WMoAl10 (P312)

The starting structure is that of MoAl5 (P6_322), with 1/2 of the Mo replaced by W in one ordered arrangement.

Method
The geometry is from PBEsol (GPAW, 550 eV cutoff) under symmetry constraints. Values from the machine-learned potential MACE-MPA-0 follow a separate relaxation.

Computing times, on virtual CPUs of a shared server
Method | k-points | One run
PBEsol (GPAW) | 8×8×4 | 2.4 min on 2 CPUs
r2SCAN (VASP) | 8×8×4 | not given
MACE-MPA-0 | n/a | under 1 s on 1 CPU
One run is the wall time to compute the 12-atom cell from scratch, at fixed geometry with those k-points, plus any analysis of its bands, orbitals and charges, which differs between methods.

The density of states is a broadened average over interpolated bands, and can be 20% or more from the value at the Fermi level itself.

Structure
Trigonal, P312 (No. 149), with a = 4.882 Å, c = 8.837 Å
Al 6l (0.0003, 0.3383, 0.250), 1b (0, 0, 1/2), 1e (2/3, 1/3, 0), 1a (0, 0, 0), 1d (1/3, 2/3, 1/2)
Mo 1f (2/3, 1/3, 1/2)
W 1c (1/3, 2/3, 0)

Properties
Property | Method and value
Formation energy (eV/atom) | PBEsol gives −0.198, MACE-MPA-0 gives −0.201
Volume per atom (Å³) | PBEsol gives 15.20, MACE-MPA-0 gives 15.14
Bulk modulus (GPa) | MACE-MPA-0 gives 146
Density of states within 0.4 eV of E_F (states/eV per atom) | PBEsol gives 0.19

It has no band gap in PBEsol, and the states at the Fermi level are mainly Mo d, W d and Al p. The force field EAM disagrees on the bulk modulus, giving 69 GPa.

Stability
At 0 K, MACE-MPA-0 finds no imaginary vibration in a supercell of 48 atoms.